La3Sc3In2C2 (P-4m2)

This crystal was built from La3Sc3Tl2C2 (P-4m2; itself made from La3InC by substitution) by replacing Tl by In.

Structure relaxed by PBEsol in the program Quantum ESPRESSO. Relaxed separately: the machine-learned potential PET-MAD-S 1.6.

Computing times, on virtual CPUs of a shared server
Method | k-points | One run
PBEsol (Quantum ESPRESSO) | 7×7×4 | 4 min on 8 CPUs
PET-MAD-S 1.6 | n/a | under 1 s on 1 CPU
One run is the wall time to compute the 10-atom cell from scratch, at fixed geometry with those k-points, plus any analysis of its bands, orbitals and charges, which differs between methods.

A machine-learned potential finds that this structure, once disturbed, distorts and gains at least 10 meV per atom. The density of states is a broadened average over interpolated bands, and can be 20% or more from the value at the Fermi level itself. The orbitals' densities at the program's own Fermi level add up to more than the PBEsol density of states. Two such values in three are over 10% too low, and some by half. The formation energy's elemental references include diamond-cubic C.

The crystal is tetragonal (P-4m2). Its primitive cell in extended XYZ format, in Å:
10
Lattice="-4.8046 0 0 0 -4.8046 0 0 0 9.8179" pbc="T T T"
C -2.402 -2.402 2.185
C -2.402 -2.402 7.633
Sc -2.402 0 2.183
Sc -2.402 -2.402 0
Sc 0 -2.402 7.635
La 0 -2.402 2.553
La -2.402 0 7.265
La -2.402 -2.402 4.909
In 0 0 0
In 0 0 4.909

At 0 K, PET-MAD-S 1.6 finds it unstable, with imaginary vibration at the zone centre (down to 145i cm⁻¹).

Property | PBEsol | PET-MAD-S 1.6
Formation energy (eV/atom) | n/a | −0.541
Volume per atom (Å³) | 22.66 | 23.78
Density of states at E_F (states/eV per atom) | 0.28 | n/a

It has no band gap in PBEsol, and the states at the Fermi level are mainly Sc d and La d.